Relaxed structures: Ru2InSn

One point defect at a time was put into Ru2InSn: In vacancy; Ru-on-In antisite; Sn vacancy. The perfect cell has 32 atoms. Its lattice was held, and the atoms relaxed.

Ru2InSn (P4/mmm), relaxed in r2SCAN:
{"group": "P4/mmm", "cell": {"a": 3.195, "c": 6.413}, "sites": [["In", "1c", 0.5, 0.5, 0], ["Ru", "2g", 0, 0, 0.2586], ["Sn", "1d", 0.5, 0.5, 0.5]]}

Ru2InSn (P4/mmm), relaxed in PBEsol:
{"group": "P4/mmm", "cell": {"a": 3.183, "c": 6.384}, "sites": [["In", "1c", 0.5, 0.5, 0], ["Ru", "2g", 0, 0, 0.258], ["Sn", "1d", 0.5, 0.5, 0.5]]}

Ru2InSn (P4/mmm), relaxed in r2SCAN+D3(BJ)-ATM:
{"group": "P4/mmm", "cell": {"a": 3.186, "c": 6.396}, "sites": [["In", "1c", 0.5, 0.5, 0], ["Ru", "2g", 0, 0, 0.2584], ["Sn", "1d", 0.5, 0.5, 0.5]]}

A neutral In vacancy in Ru2InSn (P4/mmm), 32-atom cell, relaxed in r2SCAN:
{"group": "I4/mmm", "cell": {"a": 9.038, "c": 12.825}, "sites": [["In", "2b", 0, 0, 0.5], ["In", "4c", 0, 0.5, 0], ["In", "8h", 0.2428, 0.2428, 0], ["Ru", "16n", 0, 0.2468, 0.3717], ["Ru", "16n", 0, 0.2552, 0.1311], ["Sn", "4d", 0, 0.5, 0.25], ["Sn", "4e", 0, 0, 0.2421], ["Sn", "8f", 0.25, 0.25, 0.25]]}

A neutral In vacancy in Ru2InSn (P4/mmm), 32-atom cell, relaxed in PBEsol:
{"group": "I4/mmm", "cell": {"a": 9.003, "c": 12.768}, "sites": [["In", "2b", 0, 0, 0.5], ["In", "4c", 0, 0.5, 0], ["In", "8h", 0.2428, 0.2428, 0], ["Ru", "16n", 0, 0.2466, 0.372], ["Ru", "16n", 0, 0.2554, 0.1309], ["Sn", "4d", 0, 0.5, 0.25], ["Sn", "4e", 0, 0, 0.2418], ["Sn", "8f", 0.25, 0.25, 0.25]]}

A neutral Ru-on-In antisite in Ru2InSn (P4/mmm), 32-atom cell, relaxed in r2SCAN:
{"group": "I4/mmm", "cell": {"a": 9.038, "c": 12.825}, "sites": [["In", "2b", 0, 0, 0.5], ["In", "4c", 0, 0.5, 0], ["In", "8h", 0.2473, 0.2473, 0], ["Ru", "2a", 0, 0, 0], ["Ru", "16n", 0, 0.2449, 0.1272], ["Ru", "16n", 0, 0.2518, 0.3694], ["Sn", "4d", 0, 0.5, 0.25], ["Sn", "4e", 0, 0, 0.2481], ["Sn", "8f", 0.25, 0.25, 0.25]]}

A neutral Ru-on-In antisite in Ru2InSn (P4/mmm), 32-atom cell, relaxed in PBEsol:
{"group": "I4/mmm", "cell": {"a": 9.003, "c": 12.768}, "sites": [["In", "2b", 0, 0, 0.5], ["In", "4c", 0, 0.5, 0], ["In", "8h", 0.2477, 0.2477, 0], ["Ru", "2a", 0, 0, 0], ["Ru", "16n", 0, 0.2443, 0.1265], ["Ru", "16n", 0, 0.252, 0.3699], ["Sn", "4d", 0, 0.5, 0.25], ["Sn", "4e", 0, 0, 0.2484], ["Sn", "8f", 0.25, 0.25, 0.25]]}

A neutral Sn vacancy in Ru2InSn (P4/mmm), 32-atom cell, relaxed in r2SCAN:
{"group": "I4/mmm", "cell": {"a": 9.038, "c": 12.825}, "sites": [["In", "4d", 0, 0.5, 0.25], ["In", "4e", 0, 0, 0.2419], ["In", "8f", 0.25, 0.25, 0.25], ["Ru", "16n", 0, 0.2479, 0.3807], ["Ru", "16n", 0, 0.2551, 0.1236], ["Sn", "2b", 0, 0, 0.5], ["Sn", "4c", 0, 0.5, 0], ["Sn", "8h", 0.2413, 0.2413, 0]]}

A neutral Sn vacancy in Ru2InSn (P4/mmm), 32-atom cell, relaxed in PBEsol:
{"group": "I4/mmm", "cell": {"a": 9.003, "c": 12.768}, "sites": [["In", "4d", 0, 0.5, 0.25], ["In", "4e", 0, 0, 0.2421], ["In", "8f", 0.25, 0.25, 0.25], ["Ru", "16n", 0, 0.2479, 0.3805], ["Ru", "16n", 0, 0.255, 0.1239], ["Sn", "2b", 0, 0, 0.5], ["Sn", "4c", 0, 0.5, 0], ["Sn", "8h", 0.2413, 0.2413, 0]]}

A neutral Sn vacancy in Ru2InSn (P4/mmm), 32-atom cell, relaxed in r2SCAN+D3(BJ)-ATM:
{"group": "I4/mmm", "cell": {"a": 9.012, "c": 12.791}, "sites": [["In", "4d", 0, 0.5, 0.25], ["In", "4e", 0, 0, 0.2422], ["In", "8f", 0.25, 0.25, 0.25], ["Ru", "16n", 0, 0.248, 0.3805], ["Ru", "16n", 0, 0.2546, 0.1235], ["Sn", "2b", 0, 0, 0.5], ["Sn", "4c", 0, 0.5, 0], ["Sn", "8h", 0.2415, 0.2415, 0]]}
